Relaxed structures: Co3Sn7

In Co3Sn7, one Sn atom in 28 (7-fold site) was replaced by Ga, Cd or Sb. All runs used one cell of 40 atoms, in which the atoms and the lattice relaxed.

Co3Sn7 (Im-3m), relaxed in HSE06:
{"group": "Im-3m", "cell": {"a": 9.105}, "sites": [["Co", "12e", 0, 0, 0.348], ["Sn", "12d", 0, 0.25, 0.5], ["Sn", "16f", 0.1628, 0.1628, 0.1628]]}

Co3Sn7 (Im-3m), relaxed in HISS:
{"group": "Im-3m", "cell": {"a": 9.035}, "sites": [["Co", "12e", 0, 0, 0.3478], ["Sn", "12d", 0, 0.25, 0.5], ["Sn", "16f", 0.1629, 0.1629, 0.1629]]}

Ga substituting for Sn (7-fold site) in Co3Sn7 (Im-3m), 1 in 28, relaxed in r2SCAN:
{"group": "R3m", "cell": {"a": 12.931, "c": 15.787}, "sites": [["Co", "9b", 0.1007, 0.5503, 0.5494], ["Co", "9b", 0.1027, 0.5513, 0.0517], ["Co", "9b", 0.2173, 0.4346, 0.2836], ["Co", "9b", 0.2182, 0.4364, 0.7807], ["Ga", "3a", 0, 0, 0.84], ["Sn", "3a", 0, 0, 0.1613], ["Sn", "3a", 0, 0, 0.3375], ["Sn", "3a", 0, 0, 0.6734], ["Sn", "9b", 0.1079, 0.2158, 0.5579], ["Sn", "9b", 0.1087, 0.2175, 0.0526], ["Sn", "9b", 0.2108, 0.1054, 0.9394], ["Sn", "9b", 0.2164, 0.1082, 0.4473], ["Sn", "18c", 0.0002, 0.2504, 0.7501], ["Sn", "18c", 0.0843, 0.4175, 0.9166]]}

Ga substituting for Sn (7-fold site) in Co3Sn7 (Im-3m), 1 in 28, relaxed in PBEsol:
{"group": "R3m", "cell": {"a": 12.865, "c": 15.71}, "sites": [["Co", "9b", 0.1008, 0.5504, 0.5493], ["Co", "9b", 0.1024, 0.5512, 0.0516], ["Co", "9b", 0.2172, 0.4343, 0.2836], ["Co", "9b", 0.2181, 0.4361, 0.7808], ["Ga", "3a", 0, 0, 0.8402], ["Sn", "3a", 0, 0, 0.1612], ["Sn", "3a", 0, 0, 0.3374], ["Sn", "3a", 0, 0, 0.6734], ["Sn", "9b", 0.1079, 0.2158, 0.5578], ["Sn", "9b", 0.1088, 0.2175, 0.0526], ["Sn", "9b", 0.211, 0.1055, 0.9398], ["Sn", "9b", 0.2163, 0.1082, 0.4472], ["Sn", "18c", 0.0001, 0.2504, 0.7501], ["Sn", "18c", 0.0842, 0.4174, 0.9165]]}

Ga substituting for Sn (7-fold site) in Co3Sn7 (Im-3m), 1 in 28, relaxed in HSE06:
{"group": "R3m", "cell": {"a": 12.844, "c": 15.677}, "sites": [["Co", "9b", 0.0998, 0.5499, 0.5494], ["Co", "9b", 0.1024, 0.5512, 0.0516], ["Co", "9b", 0.2171, 0.4343, 0.2837], ["Co", "9b", 0.2181, 0.4362, 0.7809], ["Ga", "3a", 0, 0, 0.8391], ["Sn", "3a", 0, 0, 0.1614], ["Sn", "3a", 0, 0, 0.3374], ["Sn", "3a", 0, 0, 0.6726], ["Sn", "9b", 0.1082, 0.2163, 0.5578], ["Sn", "9b", 0.1089, 0.2178, 0.0528], ["Sn", "9b", 0.2109, 0.1055, 0.9396], ["Sn", "9b", 0.2166, 0.1083, 0.4472], ["Sn", "18c", 0.0002, 0.2505, 0.7501], ["Sn", "18c", 0.0842, 0.4175, 0.9167]]}

Ga substituting for Sn (7-fold site) in Co3Sn7 (Im-3m), 1 in 28, relaxed in HISS:
{"group": "R3m", "cell": {"a": 12.746, "c": 15.558}, "sites": [["Co", "9b", 0.0999, 0.5499, 0.5495], ["Co", "9b", 0.1025, 0.5512, 0.0518], ["Co", "9b", 0.2172, 0.4345, 0.2837], ["Co", "9b", 0.2182, 0.4364, 0.7807], ["Ga", "3a", 0, 0, 0.839], ["Sn", "3a", 0, 0, 0.1615], ["Sn", "3a", 0, 0, 0.3374], ["Sn", "3a", 0, 0, 0.6726], ["Sn", "9b", 0.1082, 0.2164, 0.5577], ["Sn", "9b", 0.1089, 0.2178, 0.0528], ["Sn", "9b", 0.211, 0.1055, 0.9396], ["Sn", "9b", 0.2167, 0.1083, 0.4472], ["Sn", "18c", 0.0003, 0.2505, 0.7501], ["Sn", "18c", 0.0842, 0.4175, 0.9167]]}

Cd substituting for Sn (7-fold site) in Co3Sn7 (Im-3m), 1 in 28, relaxed in r2SCAN:
{"group": "R3m", "cell": {"a": 12.975, "c": 15.805}, "sites": [["Cd", "3a", 0, 0, 0.8387], ["Co", "9b", 0.0919, 0.546, 0.5507], ["Co", "9b", 0.1026, 0.5513, 0.0525], ["Co", "9b", 0.2164, 0.4328, 0.2827], ["Co", "9b", 0.219, 0.438, 0.7803], ["Sn", "3a", 0, 0, 0.161], ["Sn", "3a", 0, 0, 0.3382], ["Sn", "3a", 0, 0, 0.6667], ["Sn", "9b", 0.1085, 0.2169, 0.5575], ["Sn", "9b", 0.1088, 0.2176, 0.0521], ["Sn", "9b", 0.2115, 0.1057, 0.9407], ["Sn", "9b", 0.2165, 0.1083, 0.4473], ["Sn", "18c", 0.0004, 0.2504, 0.7505], ["Sn", "18c", 0.0008, 0.249, 0.2502]]}

Cd substituting for Sn (7-fold site) in Co3Sn7 (Im-3m), 1 in 28, relaxed in PBEsol:
{"group": "R3m", "cell": {"a": 12.906, "c": 15.723}, "sites": [["Cd", "3a", 0, 0, 0.8393], ["Co", "9b", 0.0924, 0.5462, 0.5503], ["Co", "9b", 0.1024, 0.5512, 0.0523], ["Co", "9b", 0.2164, 0.4328, 0.2829], ["Co", "9b", 0.2188, 0.4376, 0.7803], ["Sn", "3a", 0, 0, 0.1605], ["Sn", "3a", 0, 0, 0.3377], ["Sn", "3a", 0, 0, 0.6676], ["Sn", "9b", 0.1085, 0.217, 0.5577], ["Sn", "9b", 0.109, 0.2181, 0.0522], ["Sn", "9b", 0.2111, 0.1055, 0.9408], ["Sn", "9b", 0.216, 0.108, 0.4474], ["Sn", "18c", 0.0003, 0.2504, 0.7504], ["Sn", "18c", 0.0008, 0.249, 0.2501]]}

Cd substituting for Sn (7-fold site) in Co3Sn7 (Im-3m), 1 in 28, relaxed in HSE06:
{"group": "R3m", "cell": {"a": 12.899, "c": 15.679}, "sites": [["Cd", "3a", 0, 0, 0.8383], ["Co", "9b", 0.0911, 0.5455, 0.5505], ["Co", "9b", 0.1025, 0.5512, 0.0526], ["Co", "9b", 0.2161, 0.4321, 0.2828], ["Co", "9b", 0.219, 0.438, 0.7803], ["Sn", "3a", 0, 0, 0.1608], ["Sn", "3a", 0, 0, 0.3382], ["Sn", "3a", 0, 0, 0.6661], ["Sn", "9b", 0.1086, 0.2172, 0.5576], ["Sn", "9b", 0.1089, 0.2179, 0.0521], ["Sn", "9b", 0.2118, 0.1059, 0.9409], ["Sn", "9b", 0.2168, 0.1084, 0.4472], ["Sn", "18c", 0.0003, 0.2504, 0.7505], ["Sn", "18c", 0.0008, 0.2492, 0.2502]]}

Cd substituting for Sn (7-fold site) in Co3Sn7 (Im-3m), 1 in 28, relaxed in HISS:
{"group": "R3m", "cell": {"a": 12.804, "c": 15.561}, "sites": [["Cd", "3a", 0, 0, 0.838], ["Co", "9b", 0.0907, 0.5454, 0.5507], ["Co", "9b", 0.1028, 0.5514, 0.0528], ["Co", "9b", 0.2161, 0.4321, 0.2825], ["Co", "9b", 0.2191, 0.4382, 0.7802], ["Sn", "3a", 0, 0, 0.161], ["Sn", "3a", 0, 0, 0.3382], ["Sn", "3a", 0, 0, 0.6655], ["Sn", "9b", 0.1087, 0.2173, 0.5575], ["Sn", "9b", 0.1089, 0.2179, 0.0521], ["Sn", "9b", 0.2121, 0.106, 0.9409], ["Sn", "9b", 0.2169, 0.1084, 0.4472], ["Sn", "18c", 0.0003, 0.2503, 0.7505], ["Sn", "18c", 0.0009, 0.2492, 0.2503]]}

Sb substituting for Sn (7-fold site) in Co3Sn7 (Im-3m), 1 in 28, relaxed in r2SCAN:
{"group": "R3m", "cell": {"a": 12.976, "c": 15.895}, "sites": [["Co", "9b", 0.1022, 0.5511, 0.0505], ["Co", "9b", 0.1066, 0.5533, 0.551], ["Co", "9b", 0.2173, 0.4346, 0.7831], ["Co", "9b", 0.2182, 0.4365, 0.2822], ["Sb", "3a", 0, 0, 0.8384], ["Sn", "3a", 0, 0, 0.1631], ["Sn", "3a", 0, 0, 0.3373], ["Sn", "3a", 0, 0, 0.6615], ["Sn", "9b", 0.1081, 0.2162, 0.5529], ["Sn", "9b", 0.1081, 0.2162, 0.0547], ["Sn", "9b", 0.2172, 0.1086, 0.4449], ["Sn", "9b", 0.2198, 0.1099, 0.9477], ["Sn", "18c", 0.0828, 0.4159, 0.9165], ["Sn", "18c", 0.0835, 0.4164, 0.4166]]}

Sb substituting for Sn (7-fold site) in Co3Sn7 (Im-3m), 1 in 28, relaxed in PBEsol:
{"group": "R3m", "cell": {"a": 12.903, "c": 15.816}, "sites": [["Co", "9b", 0.102, 0.551, 0.0505], ["Co", "9b", 0.1058, 0.5529, 0.5509], ["Co", "9b", 0.2171, 0.4343, 0.7832], ["Co", "9b", 0.2181, 0.4361, 0.2823], ["Sb", "3a", 0, 0, 0.8382], ["Sn", "3a", 0, 0, 0.1632], ["Sn", "3a", 0, 0, 0.3373], ["Sn", "3a", 0, 0, 0.6617], ["Sn", "9b", 0.1081, 0.2162, 0.553], ["Sn", "9b", 0.1081, 0.2162, 0.0546], ["Sn", "9b", 0.2174, 0.1087, 0.4449], ["Sn", "9b", 0.2197, 0.1098, 0.9475], ["Sn", "18c", 0.0828, 0.416, 0.9166], ["Sn", "18c", 0.0835, 0.4164, 0.4166]]}

Sb substituting for Sn (7-fold site) in Co3Sn7 (Im-3m), 1 in 28, relaxed in HSE06:
{"group": "R3m", "cell": {"a": 12.89, "c": 15.795}, "sites": [["Co", "9b", 0.1008, 0.5504, 0.0499], ["Co", "9b", 0.1055, 0.5528, 0.5503], ["Co", "9b", 0.2166, 0.4332, 0.7839], ["Co", "9b", 0.2176, 0.4352, 0.2828], ["Sb", "3a", 0, 0, 0.8384], ["Sn", "3a", 0, 0, 0.1633], ["Sn", "3a", 0, 0, 0.3372], ["Sn", "3a", 0, 0, 0.6619], ["Sn", "9b", 0.1081, 0.2163, 0.5529], ["Sn", "9b", 0.1081, 0.2163, 0.0548], ["Sn", "9b", 0.2175, 0.1087, 0.4447], ["Sn", "9b", 0.22, 0.11, 0.9477], ["Sn", "18c", 0.0827, 0.4159, 0.9165], ["Sn", "18c", 0.0836, 0.4166, 0.4166]]}

Sb substituting for Sn (7-fold site) in Co3Sn7 (Im-3m), 1 in 28, relaxed in HISS:
{"group": "R3m", "cell": {"a": 12.791, "c": 15.677}, "sites": [["Co", "9b", 0.1012, 0.5506, 0.0499], ["Co", "9b", 0.1061, 0.5531, 0.5504], ["Co", "9b", 0.2168, 0.4335, 0.7839], ["Co", "9b", 0.2177, 0.4354, 0.2827], ["Sb", "3a", 0, 0, 0.8384], ["Sn", "3a", 0, 0, 0.1634], ["Sn", "3a", 0, 0, 0.3371], ["Sn", "3a", 0, 0, 0.6619], ["Sn", "9b", 0.1081, 0.2161, 0.0548], ["Sn", "9b", 0.1081, 0.2163, 0.5528], ["Sn", "9b", 0.2175, 0.1088, 0.4446], ["Sn", "9b", 0.2201, 0.1101, 0.9478], ["Sn", "18c", 0.0826, 0.4158, 0.9165], ["Sn", "18c", 0.0838, 0.4167, 0.4166]]}
